Relaxed structures: Pb4S3Se

Films of Pb4S3Se with (10-10) faces were cut to different thicknesses. Each has the bulk's composition, and bare surfaces. Indices refer to the conventional cell of the ordered crystal (R-3m). On the cubic axes of the simpler crystal in which S and Se aren't told apart, (10-10) is of the type {211}. The in-plane lattice was held at the bulk's, and all atoms relaxed.

The (10-10) surface of Pb4S3Se (R-3m), 3.7 Å film, relaxed in PBE (VASP):
24
Lattice="41.984 0 0 0 4.2842 0 0 0 15.4735" pbc="T T F"
Pb 39.488 2.142 6.103
Pb 18.524 2.142 6.276
Pb 8.32 2.142 6.41
Pb 29.526 2.142 6.455
S 21.049 2.142 6.563
Se 0.087 2.142 6.864
Pb 12.511 0 7.115
S 38.139 0 7.397
Pb 33.685 0 7.451
S 10.639 2.142 7.513
S 6.997 0 7.737
Se 27.989 0 7.737
S 31.781 2.142 7.679
S 24.197 2.142 7.795
Pb 22.294 0 8.023
S 3.356 2.142 7.961
S 17.84 0 8.077
Pb 1.483 0 8.358
Se 13.907 2.142 8.61
S 34.93 2.142 8.91
Pb 26.453 2.142 9.018
Pb 5.675 2.142 9.064
Pb 37.455 2.142 9.198
Pb 16.49 2.142 9.371

The (10-10) surface of Pb4S3Se (R-3m), 4.9 Å film, relaxed in PBE (VASP):
32
Lattice="41.984 0 0 0 4.2842 0 0 0 16.7102" pbc="T T F"
Pb 9.491 2.142 6.746
Pb 30.603 2.142 6.74
Se 28.636 0 6.809
S 7.703 0 7.014
Se 12.746 2.142 7.007
Pb 20.002 2.142 6.997
Pb 41.05 2.142 7.062
S 18.213 0 7.264
S 39.256 0 7.258
S 33.742 2.142 7.297
S 2.219 2.142 7.415
S 23.128 2.142 7.362
Pb 25.911 2.142 7.521
Pb 5.01 2.142 7.572
Pb 36.501 2.142 7.656
Pb 15.584 2.142 7.777
Pb 12.405 0 8.934
Pb 22.98 0 9.138
Pb 33.472 0 9.055
Pb 2.078 0 9.189
S 4.861 0 9.348
S 25.77 0 9.295
S 36.231 0 9.413
S 9.776 2.142 9.446
S 30.717 2.142 9.452
Pb 28.924 0 9.648
Pb 7.987 0 9.713
Se 15.244 0 9.703
S 20.286 2.142 9.697
Se 41.337 2.142 9.902
Pb 18.499 0 9.964
Pb 39.371 0 9.97

The (10-10) surface of Pb4S3Se (R-3m), 6.2 Å film, relaxed in PBE (VASP):
40
Lattice="41.984 0 0 0 4.2842 0 0 0 17.9469" pbc="T T F"
S 34.592 2.142 5.311
S 23.725 2.142 5.777
Pb 33.191 0 6.144
Pb 40.588 2.142 6.619
Pb 22.244 0 6.742
Pb 30.19 2.142 7.004
S 38.922 0 7.188
Se 15.426 2.142 7.307
Se 28.291 0 7.372
Pb 13.579 0 7.61
Pb 18.676 2.142 7.556
Pb 25.78 2.142 7.57
Pb 36.53 2.142 7.611
S 4.462 2.142 7.725
Pb 8.374 2.142 7.814
Pb 2.751 0 7.932
S 34.651 0 8.527
S 10.844 2.142 8.483
S 24.097 0 8.789
Se 0 2.142 8.973
S 20.992 2.142 8.973
S 17.887 0 9.158
S 7.333 0 9.419
S 31.14 2.142 9.464
Pb 39.233 0 10.014
Pb 33.61 2.142 10.133
S 37.522 2.142 10.222
Pb 28.405 0 10.337
Pb 5.454 2.142 10.336
Pb 16.204 2.142 10.377
Pb 23.308 2.142 10.391
Se 13.693 0 10.575
Se 26.558 2.142 10.64
S 3.062 0 10.759
Pb 11.794 2.142 10.943
Pb 19.74 0 11.205
Pb 1.396 2.142 11.328
Pb 8.793 0 11.803
S 18.259 2.142 12.17
S 7.392 2.142 12.636
